Crystal record: Lu2Ni21B6 (Fm-3m)

The starting structure is Materials Project mp-1193129.

VASP relaxed the atoms and the lattice in PBE, with PBE PAW potentials (B, Ni_pv, Lu_3), a 520 eV cutoff, Gaussian smearing of 0.1 eV and 4×4×4 k-points along the computed cell's own vectors. The spins are collinear and spin–orbit coupling is left out, so no moment has an orbital part. An atom's moment is the part within a sphere round it, so the atoms' moments needn't add up to the cell's.

Computing times, on virtual CPUs of a shared server
Method | k-points | Work | Runs | Total CPU time
PBE (VASP) | 4×4×4 | 1 cell of 29 atoms, relaxed | 2 | 2 h
A total includes any relaxation, mostly from another method's geometry, and further runs for band edges, spin states, other properties or references, whose cells and meshes can differ.

The PBE formation energy is against the pure elements, each relaxed by the same method, and has no fitted corrections. In a test on known compounds, such values lay typically 0.05 eV per atom from measured enthalpies, and over 0.18 in one case of ten. It doesn't show whether the crystal is stable against other compounds.

The crystal is cubic (Fm-3m). Its 29-atom cell in POSCAR format:
Lu2Ni21B6
1.0
0 5.3058 5.3058
5.3058 0 5.3058
5.3058 5.3058 0
B Ni Lu
6 21 2
Direct
0.7296 0.7296 0.2704
0.2704 0.7296 0.2704
0.7296 0.2704 0.2704
0.2704 0.2704 0.7296
0.7296 0.2704 0.7296
0.2704 0.7296 0.7296
0 0 0
0.6128 0.6128 0.1615
0.6128 0.1615 0.6128
0.1615 0.6128 0.6128
0.6128 0.6128 0.6128
0.3872 0.3872 0.8385
0.3872 0.8385 0.3872
0.8385 0.3872 0.3872
0.3872 0.3872 0.3872
0 0 0.3374
0.6626 0 0.3374
0 0.6626 0.3374
0.6626 0.3374 0
0 0.3374 0
0 0.3374 0.6626
0.3374 0.6626 0
0.3374 0 0.6626
0.3374 0 0
0 0 0.6626
0 0.6626 0
0.6626 0 0
0.75 0.75 0.75
0.25 0.25 0.25

Spin moments in μB, in the same order of atoms:
PBE: 0.00 0.00 0.00 0.00 0.00 0.00 0.00 0.00 0.00 0.00 0.00 0.00 0.00 0.00 0.00 0.00 0.00 0.00 0.00 0.00 0.00 0.00 0.00 0.00 0.00 0.00 0.00 0.00 0.00

Property | Method and value
Net spin moment of the 29-atom cell | PBE gives 0.00 μB
Formation energy | PBE gives −0.366 eV/atom
Volume | PBE gives 10.30 Å³ per atom

In PBE the state given has no atom with a moment of 0.1 μB or more, and no gap or one of under 0.1 eV. Its spins started with sizes of 1.5 μB on Ni. The crystal was relaxed from a start with parallel spins. No antiparallel start was tried, and one might keep its moments. The relaxation kept the symmetry of the atoms and their starting spins. Any distortions of under 0.02 Å were then averaged out.